Relaxed structures: BeCdSe2

Films of BeCdSe2 with (100) faces were cut to different thicknesses. Each has the bulk's composition, and bare surfaces. Indices refer to the conventional cell of the ordered crystal (Pmn21). The in-plane lattice was held at the bulk's, and all atoms relaxed.

BeCdSe2 (Pmn21), relaxed in HSE06:
{"group": "Pmn2_1", "cell": {"a": 3.92, "b": 8.085, "c": 5.613}, "sites": [["Be", "2a", 0, 0.6082, 0.9979], ["Cd", "2a", 0, 0.1483, 0.0006], ["Se", "2a", 0, 0.4087, 0.7182], ["Se", "2a", 0, 0.8489, 0.8098]]}

BeCdSe2 (Pmn21), relaxed in PBEsol:
{"group": "Pmn2_1", "cell": {"a": 3.889, "b": 8.018, "c": 5.579}, "sites": [["Be", "2a", 0, 0.6085, 0.9997], ["Cd", "2a", 0, 0.1482, 0.9994], ["Se", "2a", 0, 0.4088, 0.7183], ["Se", "2a", 0, 0.8495, 0.8091]]}

The (100) surface of BeCdSe2 (Pmn21), 5.8 Å film, relaxed in HSE06:
12
Lattice="8.0851 0 0 0 5.6134 0 0 0 16.8892" pbc="T T F"
Se 1.266 1.698 6.187
Se 4.772 1.31 6.509
Cd 6.998 2.632 6.742
Be 3.07 2.573 6.959
Be 4.937 0.175 8.445
Cd 1.15 0.271 8.445
Se 3.209 4.186 8.445
Se 6.877 4.647 8.445
Be 3.07 2.573 9.93
Cd 6.998 2.632 10.148
Se 4.772 1.31 10.38
Se 1.266 1.698 10.702

The (100) surface of BeCdSe2 (Pmn21), 5.8 Å film, relaxed in PBEsol:
12
Lattice="8.0181 0 0 0 5.579 0 0 0 16.8892" pbc="T T F"
Se 1.254 1.675 6.182
Se 4.732 1.295 6.505
Cd 6.945 2.595 6.798
Be 3.041 2.559 6.98
Be 4.89 0.184 8.445
Cd 1.142 0.302 8.445
Se 3.178 4.182 8.445
Se 6.829 4.634 8.445
Be 3.041 2.559 9.91
Cd 6.945 2.595 10.091
Se 4.732 1.295 10.384
Se 1.254 1.675 10.707

The (100) surface of BeCdSe2 (Pmn21), 5.8 Å film, relaxed in r2SCAN:
12
Lattice="8.0995 0 0 0 5.6141 0 0 0 16.8892" pbc="T T F"
Se 1.266 1.697 6.184
Se 4.782 1.314 6.504
Cd 7.014 2.62 6.764
Be 3.075 2.576 6.951
Be 4.943 0.178 8.445
Cd 1.152 0.275 8.445
Se 3.21 4.187 8.445
Se 6.892 4.657 8.445
Be 3.075 2.576 9.938
Cd 7.014 2.62 10.125
Se 4.782 1.314 10.386
Se 1.266 1.697 10.705

The (100) surface of BeCdSe2 (Pmn21), 7.8 Å film, relaxed in HSE06:
16
Lattice="8.0851 0 0 0 5.6134 0 0 0 18.8338" pbc="T T F"
Se 1.308 1.754 6.117
Se 4.784 1.283 6.527
Cd 7.024 2.552 6.831
Be 3.1 2.546 7.027
Cd 1.177 0.174 8.213
Be 4.954 0.09 8.386
Se 6.894 4.594 8.444
Se 3.253 4.144 8.511
Se 4.833 1.338 10.323
Se 1.191 1.788 10.389
Be 3.131 2.896 10.448
Cd 6.908 2.98 10.621
Be 4.985 5.353 11.807
Cd 1.061 5.359 12.003
Se 3.301 4.09 12.307
Se 6.777 4.561 12.717

The (100) surface of BeCdSe2 (Pmn21), 7.8 Å film, relaxed in PBEsol:
16
Lattice="8.0181 0 0 0 5.579 0 0 0 18.8338" pbc="T T F"
Se 1.293 1.725 6.123
Se 4.743 1.271 6.524
Cd 6.974 2.509 6.894
Be 3.066 2.526 7.054
Cd 1.17 0.192 8.233
Be 4.908 0.101 8.389
Se 6.843 4.577 8.45
Se 3.223 4.131 8.523
Se 4.796 1.342 10.311
Se 1.175 1.787 10.384
Be 3.11 2.891 10.445
Cd 6.848 2.982 10.601
Be 4.952 5.316 11.78
Cd 1.044 5.298 11.939
Se 3.275 4.06 12.309
Se 6.725 4.515 12.711

The (100) surface of BeCdSe2 (Pmn21), 7.8 Å film, relaxed in r2SCAN:
16
Lattice="8.0995 0 0 0 5.6141 0 0 0 18.8338" pbc="T T F"
Se 1.313 1.753 6.113
Se 4.802 1.288 6.522
Cd 7.05 2.537 6.861
Be 3.11 2.548 7.018
Cd 1.184 0.174 8.211
Be 4.966 0.092 8.382
Se 6.914 4.601 8.45
Se 3.259 4.147 8.505
Se 4.84 1.34 10.328
Se 1.186 1.794 10.384
Be 3.133 2.899 10.452
Cd 6.916 2.981 10.623
Be 4.989 5.355 11.816
Cd 1.049 5.344 11.973
Se 3.297 4.095 12.311
Se 6.786 4.56 12.721

The (100) surface of BeCdSe2 (Pmn21), 9.7 Å film, relaxed in HSE06:
20
Lattice="8.0851 0 0 0 5.6134 0 0 0 20.7784" pbc="T T F"
Se 1.297 1.728 6.115
Se 4.744 1.259 6.558
Cd 6.999 2.513 6.76
Be 3.073 2.537 7.034
Cd 1.173 0.151 8.233
Se 6.872 4.602 8.323
Be 4.925 0.085 8.439
Se 3.241 4.13 8.521
Se 4.82 1.306 10.389
Se 1.203 1.72 10.389
Be 3.12 2.846 10.389
Cd 6.932 2.961 10.389
Be 4.925 0.085 12.339
Se 3.241 4.13 12.257
Cd 1.173 0.151 12.545
Se 6.872 4.602 12.456
Be 3.073 2.537 13.744
Cd 6.999 2.513 14.018
Se 4.744 1.259 14.221
Se 1.297 1.728 14.664

The (100) surface of BeCdSe2 (Pmn21), 9.7 Å film, relaxed in PBEsol:
20
Lattice="8.0181 0 0 0 5.579 0 0 0 20.7784" pbc="T T F"
Se 1.283 1.701 6.127
Se 4.705 1.241 6.565
Cd 6.948 2.468 6.838
Be 3.041 2.514 7.068
Cd 1.165 0.164 8.251
Se 6.822 4.582 8.338
Be 4.882 0.095 8.453
Se 3.213 4.117 8.534
Se 4.781 1.308 10.389
Se 1.189 1.716 10.389
Be 3.095 2.844 10.389
Cd 6.874 2.951 10.389
Se 3.213 4.117 12.244
Be 4.882 0.095 12.326
Se 6.822 4.582 12.441
Cd 1.165 0.164 12.527
Be 3.041 2.514 13.711
Cd 6.948 2.468 13.94
Se 4.705 1.241 14.214
Se 1.283 1.701 14.651

The (100) surface of BeCdSe2 (Pmn21), 9.7 Å film, relaxed in r2SCAN:
20
Lattice="8.0995 0 0 0 5.6141 0 0 0 20.7784" pbc="T T F"
Se 1.298 1.727 6.114
Se 4.756 1.263 6.55
Cd 7.019 2.496 6.79
Be 3.079 2.539 7.026
Cd 1.175 0.15 8.234
Se 6.887 4.608 8.325
Be 4.934 0.088 8.434
Se 3.245 4.133 8.517
Se 4.827 1.31 10.389
Se 1.198 1.722 10.389
Be 3.12 2.85 10.389
Cd 6.94 2.96 10.389
Be 4.934 0.088 12.344
Se 3.245 4.133 12.262
Cd 1.175 0.15 12.545
Se 6.887 4.608 12.454
Be 3.079 2.539 13.753
Cd 7.019 2.496 13.988
Se 4.756 1.263 14.228
Se 1.298 1.727 14.665

The (100) surface of BeCdSe2 (Pmn21), 11.7 Å film, relaxed in HSE06:
24
Lattice="8.0851 0 0 0 5.6134 0 0 0 22.723" pbc="T T F"
Se 1.331 1.746 6.085
Se 4.775 1.252 6.565
Cd 7.03 2.51 6.764
Be 3.103 2.529 7.045
Cd 1.204 0.121 8.162
Se 6.901 4.587 8.34
Be 4.951 0.066 8.436
Se 3.273 4.119 8.541
Se 1.226 1.739 10.291
Se 4.822 1.287 10.393
Be 3.15 2.844 10.437
Cd 6.932 2.907 10.406
Be 4.935 0.037 12.286
Cd 1.153 0.101 12.317
Se 3.263 4.094 12.33
Se 6.859 4.545 12.432
Se 4.812 1.312 14.182
Be 3.134 2.873 14.287
Se 1.184 1.781 14.383
Cd 6.881 2.927 14.561
Be 4.982 5.335 15.678
Cd 1.055 5.317 15.959
Se 3.31 4.058 16.158
Se 6.754 4.553 16.638

The (100) surface of BeCdSe2 (Pmn21), 11.7 Å film, relaxed in PBEsol:
24
Lattice="8.0181 0 0 0 5.579 0 0 0 22.723" pbc="T T F"
Se 1.312 1.718 6.104
Se 4.731 1.233 6.577
Cd 6.976 2.464 6.847
Be 3.066 2.504 7.086
Cd 1.195 0.133 8.189
Se 6.848 4.567 8.361
Be 4.905 0.075 8.454
Se 3.242 4.103 8.564
Se 1.212 1.729 10.303
Se 4.781 1.289 10.395
Be 3.122 2.84 10.447
Cd 6.876 2.893 10.404
Cd 1.143 0.104 12.319
Be 4.896 0.051 12.276
Se 3.237 4.078 12.329
Se 6.806 4.519 12.42
Se 4.776 1.313 14.159
Be 3.113 2.864 14.269
Se 1.17 1.778 14.362
Cd 6.823 2.923 14.534
Be 4.952 5.293 15.637
Cd 1.042 5.254 15.876
Se 3.287 4.023 16.146
Se 6.706 4.507 16.619

The (100) surface of BeCdSe2 (Pmn21), 11.7 Å film, relaxed in r2SCAN:
24
Lattice="8.0995 0 0 0 5.6141 0 0 0 22.723" pbc="T T F"
Se 1.332 1.746 6.082
Se 4.788 1.256 6.558
Cd 7.052 2.495 6.795
Be 3.111 2.53 7.035
Cd 1.208 0.12 8.16
Se 6.918 4.593 8.346
Be 4.961 0.068 8.431
Se 3.278 4.121 8.535
Se 1.224 1.739 10.29
Se 4.831 1.291 10.393
Be 3.151 2.847 10.437
Cd 6.944 2.903 10.407
Be 4.949 0.04 12.286
Cd 1.156 0.096 12.316
Se 3.269 4.098 12.33
Se 6.875 4.546 12.433
Se 4.821 1.314 14.188
Be 3.138 2.875 14.292
Se 1.181 1.786 14.377
Cd 6.892 2.927 14.563
Be 4.989 5.337 15.688
Cd 1.048 5.302 15.928
Se 3.311 4.063 16.165
Se 6.767 4.553 16.641
